Relaxed structures: Co2Si

In Co2Si, one Co atom in 16 (site 2 of 2) was replaced by Al, Ga or Ru. All runs used one cell of 24 atoms, in which the atoms and the lattice relaxed.

Co2Si (Pnma), spin-polarized, relaxed in HSE06 (doubtful):
{"group": "Pnma", "cell": {"a": 4.767, "b": 3.98, "c": 6.901}, "sites": [["Co", "4c", 0.0001, 0.25, 0.2403], ["Co", "4c", 0.1739, 0.75, 0.4112], ["Si", "4c", 0.1858, 0.75, 0.0688]]}

Al substituting for Co (site 2 of 2) in Co2Si (Pnma), 1 in 16, spin-polarized, relaxed in PBEsol:
24
Lattice="-4.8625 -3.6652 0.0356 4.8625 -3.6652 -0.0356 -0.0516 3.6652 7.0439" pbc="T T T"
Co 3.299 -2.749 0.427
Al -1.683 -2.749 0.458
Si -4.116 -2.749 0.817
Si 1.099 -2.749 0.767
Co -0.228 -4.48 1.476
Co -0.228 -1.018 1.476
Co -2.637 -0.95 2.027
Co 2.225 -0.882 1.991
Si 3.393 -2.749 2.716
Si -1.505 -2.749 2.95
Co 0.8 -2.749 3.054
Co 0.828 0.916 3.09
Co -0.846 -4.617 3.954
Co -0.846 -0.881 3.954
Si -3.431 -0.912 4.313
Si 1.432 -0.921 4.278
Co -2.291 -2.749 5.11
Co -2.235 0.916 5.068
Co 0.205 -2.749 5.459
Co 0.145 0.916 5.574
Si -0.995 -0.998 6.196
Si 3.867 -0.835 6.161
Co 1.565 -0.96 6.606
Co -3.297 -0.872 6.642

Al substituting for Co (site 2 of 2) in Co2Si (Pnma), 1 in 16, spin-polarized, relaxed in HSE06 (doubtful):
24
Lattice="-4.901 -3.7727 0.2074 4.901 -3.7727 -0.2074 -0.3002 3.7727 7.1348" pbc="T T T"
Co 3.187 -2.83 0.234
Al -1.871 -2.83 0.54
Si 0.541 -6.602 0.848
Si 1.057 -2.83 0.914
Co -0.349 -4.612 1.557
Co -0.349 -1.047 1.557
Co 2.205 -4.726 1.867
Co 2.205 -0.933 1.867
Si 3.387 -2.83 2.677
Si -1.541 -2.83 3.082
Co 0.798 -2.83 3.142
Co -4.077 -2.83 3.266
Co -0.842 -4.749 4.1
Co -0.842 -0.91 4.1
Si 1.489 -0.948 4.135
Si -3.412 -0.938 4.343
Co -2.423 -2.83 5.262
Co -2.386 0.943 5.292
Co 0.021 -2.83 5.488
Co 0.035 0.943 5.513
Si 3.545 -0.89 6.133
Si -1.356 -0.997 6.341
Co 1.139 -0.987 6.576
Co -3.762 -0.899 6.784

Ga substituting for Co (site 2 of 2) in Co2Si (Pnma), 1 in 16, spin-polarized, relaxed in PBEsol:
24
Lattice="-4.8714 -3.6622 0.0382 4.8714 -3.6622 -0.0382 -0.0553 3.6622 7.0484" pbc="T T T"
Co 3.306 -2.747 0.42
Ga -1.709 -2.747 0.464
Si -4.136 -2.747 0.819
Si 1.114 -2.747 0.773
Co -0.227 -4.474 1.474
Co -0.227 -1.019 1.474
Co -2.645 -0.941 2.036
Co 2.227 -0.89 1.998
Si 3.404 -2.747 2.716
Si -1.506 -2.747 2.958
Co 0.802 -2.747 3.056
Co 0.829 0.916 3.087
Co -0.847 -4.612 3.96
Co -0.847 -0.881 3.96
Si -3.441 -0.912 4.318
Si 1.43 -0.919 4.279
Co -2.295 -2.747 5.113
Co -2.243 0.916 5.064
Co 0.203 -2.747 5.463
Co 0.151 0.916 5.571
Si -0.998 -0.994 6.201
Si 3.874 -0.837 6.163
Co 1.559 -0.954 6.607
Co -3.313 -0.877 6.645

Ru substituting for Co (site 2 of 2) in Co2Si (Pnma), 1 in 16, spin-polarized, relaxed in PBEsol:
24
Lattice="-4.8195 -3.6967 0.0002 4.8195 -3.6967 -0.0002 -0.0003 3.6967 7.0268" pbc="T T T"
Ru -1.564 -2.773 0.47
Co 3.242 -2.773 0.454
Si -3.926 -2.773 0.706
Si 0.97 -2.773 0.754
Co -0.167 -4.658 1.565
Co -0.167 -0.887 1.565
Co 2.223 -4.606 1.995
Co 2.223 -0.939 1.995
Si 3.385 -2.773 2.761
Si -1.469 -2.773 2.866
Co 0.828 -2.773 3.053
Co 0.857 0.924 3.062
Co -0.834 -4.634 3.966
Co -0.834 -0.911 3.966
Si -3.375 -0.923 4.252
Si 1.445 -0.925 4.251
Co -2.23 0.924 5.027
Co -2.233 -2.773 5.061
Co 0.195 -2.773 5.461
Co 0.182 0.924 5.47
Si -0.942 -0.976 6.253
Si 3.878 -0.873 6.253
Co -3.255 -0.945 6.559
Co 1.565 -0.903 6.559
